Relaxed structures: FePt2

In FePt2, the spins of the Fe atoms were started parallel, alternating in sign from one plane of Fe to the next, or absent. The atoms, the lattice and the sizes of the moments relaxed in each state.

FePt2 (I41/amd), spins ferromagnetic, relaxed in r2SCAN:
{"group": "I4_1/amd", "origin": 2, "cell": {"a": 3.859, "c": 23.271}, "sites": [["Fe", "8e", 0, 0.25, 0.2909], ["Pt", "8e", 0, 0.25, 0.1237], ["Pt", "8e", 0, 0.25, 0.7904]]}

FePt2 (I41/amd), spins ferromagnetic, relaxed in PBEsol:
{"group": "I4_1/amd", "origin": 2, "cell": {"a": 3.828, "c": 22.967}, "sites": [["Fe", "8e", 0, 0.25, 0.29], ["Pt", "8e", 0, 0.25, 0.1239], ["Pt", "8e", 0, 0.25, 0.7902]]}

FePt2 (I41/amd), spins ferromagnetic, relaxed in HSE06:
{"group": "I4_1/amd", "origin": 2, "cell": {"a": 3.873, "c": 23.275}, "sites": [["Fe", "8e", 0, 0.25, 0.2912], ["Pt", "8e", 0, 0.25, 0.1236], ["Pt", "8e", 0, 0.25, 0.7908]]}

FePt2 (I41/amd), spins ferromagnetic, relaxed in HSE12s:
{"group": "I4_1/amd", "origin": 2, "cell": {"a": 3.885, "c": 23.556}, "sites": [["Fe", "8e", 0, 0.25, 0.7927], ["Pt", "8e", 0, 0.25, 0.1268], ["Pt", "8e", 0, 0.25, 0.2907]]}

FePt2 (I41/amd), spins alternating (110) planes, relaxed in r2SCAN:
{"group": "I4_1/amd", "origin": 2, "cell": {"a": 3.844, "c": 23.604}, "sites": [["Fe", "8e", 0, 0.25, 0.7926], ["Pt", "8e", 0, 0.25, 0.1267], ["Pt", "8e", 0, 0.25, 0.2906]]}

FePt2 (I41/amd), spins alternating (110) planes, relaxed in PBEsol:
{"group": "I4_1/amd", "origin": 2, "cell": {"a": 3.822, "c": 23.111}, "sites": [["Fe", "8e", 0, 0.25, 0.7909], ["Pt", "8e", 0, 0.25, 0.126], ["Pt", "8e", 0, 0.25, 0.2903]]}

FePt2 (I41/amd), spins alternating (110) planes, relaxed in HSE06:
{"group": "I4_1/amd", "origin": 2, "cell": {"a": 3.83, "c": 24.092}, "sites": [["Fe", "8e", 0, 0.25, 0.7936], ["Pt", "8e", 0, 0.25, 0.1274], ["Pt", "8e", 0, 0.25, 0.2909]]}

FePt2 (I41/amd), spins alternating (110) planes, relaxed in HSE12s:
{"group": "I4_1/amd", "origin": 2, "cell": {"a": 3.847, "c": 24.163}, "sites": [["Fe", "8e", 0, 0.25, 0.7943], ["Pt", "8e", 0, 0.25, 0.127], ["Pt", "8e", 0, 0.25, 0.2907]]}

FePt2 (I41/amd), no spin, relaxed in r2SCAN:
{"group": "I4_1/amd", "origin": 2, "cell": {"a": 3.781, "c": 22.907}, "sites": [["Fe", "8e", 0, 0.25, 0.7865], ["Pt", "8e", 0, 0.25, 0.1258], ["Pt", "8e", 0, 0.25, 0.2896]]}

FePt2 (I41/amd), no spin, relaxed in PBEsol:
{"group": "I4_1/amd", "origin": 2, "cell": {"a": 3.763, "c": 22.784}, "sites": [["Fe", "8e", 0, 0.25, 0.2867], ["Pt", "8e", 0, 0.25, 0.1246], ["Pt", "8e", 0, 0.25, 0.7897]]}

FePt2 (I41/amd), no spin, relaxed in HSE06:
{"group": "I4_1/amd", "origin": 2, "cell": {"a": 3.786, "c": 22.874}, "sites": [["Fe", "8e", 0, 0.25, 0.2879], ["Pt", "8e", 0, 0.25, 0.1232], ["Pt", "8e", 0, 0.25, 0.7897]]}

FePt2 (I41/amd), no spin, relaxed in HSE12s:
{"group": "I4_1/amd", "origin": 2, "cell": {"a": 3.818, "c": 23.159}, "sites": [["Fe", "8e", 0, 0.25, 0.2912], ["Pt", "8e", 0, 0.25, 0.1207], ["Pt", "8e", 0, 0.25, 0.7899]]}
